BaCa3Pd (P63/mmc)

The starting structure is a calculated one from the Alexandria database (agm005771636).

We optimised the atoms and lattice with plane-wave r2SCAN in our DFT code, keeping the symmetry. We then ran the hybrid HSE06 (our DFT code) on the result. For comparison we relaxed it with PBEsol (our DFT code) and the machine-learned potential PET-MAD-S 1.6.

Computing times, on virtual CPUs of a shared AMD EPYC server
Method | k-points | One run
r2SCAN (our DFT code) | 4×4×5 | 47 s on 1 CPU
r2SCAN (VASP) | 4×4×5 | not given
PBEsol (our DFT code) | 4×4×5 | 22 s on 1 CPU
r2SCAN+SOC (our DFT code) | 4×4×5 | 56 s on 2 CPUs
HSE06 (our DFT code) | 4×4×5 | 47 s on 6 CPUs
PET-MAD-S 1.6 | n/a | under 1 s on 1 CPU
One run is the wall time to compute the 10-atom cell from scratch, at fixed geometry with those k-points, plus any analysis of its bands, orbitals and charges, which differs between methods.

HSE06 tends to make a metal's bands too wide and its moments too large, so a GGA is often nearer to measurement. The density of states is a broadened average over interpolated bands, and can be 20% or more from the value at the Fermi level itself.

{"space_group": "P63/mmc (No. 194)", "abc_angstrom": [8.278, 8.278, 6.766], "angles": [90, 90, 120], "sites": [["Ca", "6h", 0.3226, 0.1613, 0.25], ["Pd", "2a", 0, 0, 0], ["Ba", "2c", 0.3333, 0.6667, 0.25]]}

Formation energy (eV/atom): r2SCAN gives −0.293, PBEsol gives −0.270, PET-MAD-S 1.6 gives −0.290
Volume per atom (Å³): r2SCAN gives 40.15, PBEsol gives 37.90, PET-MAD-S 1.6 gives 39.75
Bulk modulus (GPa): PBEsol gives 17, PET-MAD-S 1.6 gives 18
Density of states at E_F (states/eV per atom): r2SCAN gives 0.86, HSE06 gives 0.70, PBEsol gives 0.93
Shear modulus (GPa): PBEsol gives 9, PET-MAD-S 1.6 gives 10
Debye temperature from elasticity (K): PBEsol gives 169, PET-MAD-S 1.6 gives 178

It has no band gap in r2SCAN. It has none in HSE06 either. With 6×6×6 k-points in place of 4×4×5, r2SCAN gives a density of states at E_F of 0.95 states/eV per atom.

At 0 K, PET-MAD-S 1.6 finds it unstable, with imaginary vibration in a supercell of 80 atoms (down to 36i cm⁻¹).